Crystal record: La2MgZnN (P4/mmm)

La2MgZnN was modelled from La2MnZnN (P4/mmm) by replacing Mn by Mg.

Method
We optimised the atoms and lattice with plane-wave r2SCAN in our DFT code, keeping the symmetry. We then ran PBEsol+SOC (VASP) on the result. For comparison we relaxed it with the hybrid HSE06 (our DFT code) and PBEsol (our DFT code).

Computing times, on virtual CPUs of a shared AMD EPYC server
Method | k-points | One run
r2SCAN (our DFT code) | 6×6×6 | 54 s on 1 CPU
PBEsol (our DFT code) | 6×6×6 | 34 s on 1 CPU
PBEsol+SOC (VASP) | 6×6×6 | not given
v2-sregTM (VASP) | 6×6×6 | not given
HSE06 (our DFT code) | 6×6×6 | 43 s on 8 CPUs
One run is the wall time to compute the 10-atom cell from scratch, at fixed geometry with those k-points, plus any analysis of its bands, orbitals and charges, which differs between methods.

HSE06 tends to make a metal's bands too wide and its moments too large, so a GGA is often nearer to measurement. The density of states is a broadened average over interpolated bands, and can be 20% or more from the value at the Fermi level itself.

Properties
Property | r2SCAN | HSE06 | PBEsol | PBEsol+SOC
Formation energy (eV/atom) | −0.666 | −0.611 | −0.598 | n/a
Volume per atom (Å³) | 22.71 | 22.78 | 21.90 | n/a
Bulk modulus (GPa) | n/a | 69 | 72 | n/a
Density of states within 0.4 eV of E_F (states/eV per atom) | 0.62 | 0.53 | 0.68 | 0.69
Shear modulus (GPa) | n/a | 45 | 43 | n/a
Debye temperature from elasticity (K) | n/a | 331 | 322 | n/a

It has no band gap in r2SCAN, and the states at the Fermi level are mainly La d. It has none in HSE06 either. PBEsol in the program GPAW has no result, as it didn't converge within the allowed steps.

Stability
At 0 K, r2SCAN finds it unstable, with imaginary vibration at the zone centre (down to 58i cm⁻¹).

Structure
data_La2MgZnN
_symmetry_space_group_name_H-M 'P4/mmm'
_symmetry_Int_Tables_number 123
_cell_length_a 5.172
_cell_length_b 5.172
_cell_length_c 4.246
_cell_angle_alpha 90
_cell_angle_beta 90
_cell_angle_gamma 90
loop_
_atom_site_label
_atom_site_fract_x
_atom_site_fract_y
_atom_site_fract_z
N1 0 0 0.5
Mg1 0 0 0
Zn1 0.5 0.5 0
La1 0 0.5 0.5